Y4ScSe4 (I4/m)

The starting structure is a calculated one from the Alexandria database (agm006043711).

Method
r2SCAN: meta-GGA DFT (our DFT code), gave the structure
HSE06: hybrid DFT (our DFT code), at the r2SCAN geometry
PBEsol: plane-wave DFT (our DFT code), relaxed for itself
SevenNet-l3i5: machine-learned potential, relaxed for itself

Computing times, on virtual CPUs of a shared AMD EPYC server
Method | k-points | One run
r2SCAN (our DFT code) | 6×6×6 | 48 s on 1 CPU
r2SCAN (VASP) | 6×6×6 | not given
PBEsol (our DFT code) | 6×6×6 | 37 s on 1 CPU
SCAN+rVV10 (VASP) | 6×6×6 | not given
r2SCAN (our DFT code, second run) | 6×6×6 | 33 s on 1 CPU
HSE06 (our DFT code) | 6×6×6 | 49 s on 8 CPUs
SevenNet-l3i5 | n/a | under 1 s on 1 CPU
One run is the wall time to compute the 9-atom cell from scratch, at fixed geometry with those k-points, plus any analysis of its bands, orbitals and charges, which differs between methods.

HSE06 tends to make a metal's bands too wide and its moments too large, so a GGA is often nearer to measurement. The density of states is a broadened average over interpolated bands, and can be 20% or more from the value at the Fermi level itself.

Structure
The crystal is tetragonal (I4/m). Its primitive cell in POSCAR format:
Y4ScSe4
1.0
-4.4139 4.4139 2.859
4.4139 -4.4139 2.859
4.4139 4.4139 -2.859
Sc Se Y
1 4 4
Direct
0 0 0
0.093 0.7058 0.7989
0.907 0.2942 0.2011
0.2942 0.093 0.3872
0.7058 0.907 0.6128
0.2092 0.4041 0.6133
0.7908 0.5959 0.3867
0.5959 0.2092 0.8051
0.4041 0.7908 0.1949

Properties
Formation energy (eV/atom): r2SCAN gives −1.728, PBEsol gives −1.586, SevenNet-l3i5 gives −1.487
Volume per atom (Å³): r2SCAN gives 24.76, PBEsol gives 23.90, SevenNet-l3i5 gives 24.64
Bulk modulus (GPa): PBEsol gives 75, SevenNet-l3i5 gives 71
Density of states at E_F (states/eV per atom): r2SCAN gives 0.71, HSE06 gives 0.60, PBEsol gives 0.68
Shear modulus (GPa): PBEsol gives 33, SevenNet-l3i5 gives 32
Debye temperature from elasticity (K): PBEsol gives 281, SevenNet-l3i5 gives 278
Highest phonon at Γ (cm⁻¹): PBEsol gives 247, SevenNet-l3i5 gives 216

It has no band gap in r2SCAN, and the states at the Fermi level are mainly Y d and Sc d. It has none in HSE06 either.

Stability
At 0 K, PBEsol finds no imaginary vibration at the zone centre.